Relaxed structures: Bi2SSeTe

In a sheet of Bi2SSeTe, a fraction x of the Bi atoms was replaced by Sc. Every composition used one cell of 10 atoms with 4 of these sites, and the atoms and the in-plane lattice relaxed.

A sheet of Bi2SSeTe, relaxed in LDA (GPAW):
10
Lattice="0 7.1016 0 -4.0997 0 0 0 0 19.9164" pbc="T T F"
Te -2.05 1.183 6.53
Te 0 4.734 6.53
Bi 0 2.367 8.343
Bi -2.05 5.918 8.343
S 0 0.001 10.084
S -2.05 3.552 10.084
Bi -2.05 1.182 11.85
Bi 0 4.733 11.85
Se 0 2.368 13.387
Se -2.05 5.919 13.387

A sheet of ScBi3S2Se2Te2, relaxed in LDA (GPAW):
10
Lattice="0 7.0276 0 -4.0068 0 0 0 0 19.7923" pbc="T T F"
Te -2.003 1.12 6.479
Te 0 4.67 6.504
Bi 0 2.308 8.347
Bi -2.003 5.853 8.306
S -2.003 3.336 10.108
S 0 0.147 10.175
Sc -2.003 1.233 11.642
Bi 0 4.684 11.89
Se 0 2.213 13.084
Se -2.003 6.06 13.211

A sheet of ScBiSSeTe, relaxed in LDA (GPAW):
10
Lattice="0 6.9173 0 -3.9178 0 0 0 0 19.6249" pbc="T T F"
Te -1.959 0.833 6.464
Te 0 4.81 6.659
Bi 0 2.297 8.019
Sc -1.959 5.677 8.535
S 0 6.881 9.931
S -1.959 3.49 9.956
Sc -1.959 1.216 11.45
Bi 0 4.648 11.82
Se 0 2.11 12.915
Se -1.959 6.083 13.141

A sheet of Sc3BiS2Se2Te2, relaxed in LDA (GPAW):
10
Lattice="0 6.8044 0 -3.8333 0 0 0 0 19.4576" pbc="T T F"
Te -1.917 0.839 6.383
Te 0 4.743 6.589
Bi 0 2.274 7.954
Sc -1.917 5.598 8.53
S 0 6.699 9.925
S -1.917 3.552 10.001
Sc -1.917 1.136 11.491
Sc 0 4.56 11.557
Se 0 2.265 12.768
Se -1.917 5.758 12.838
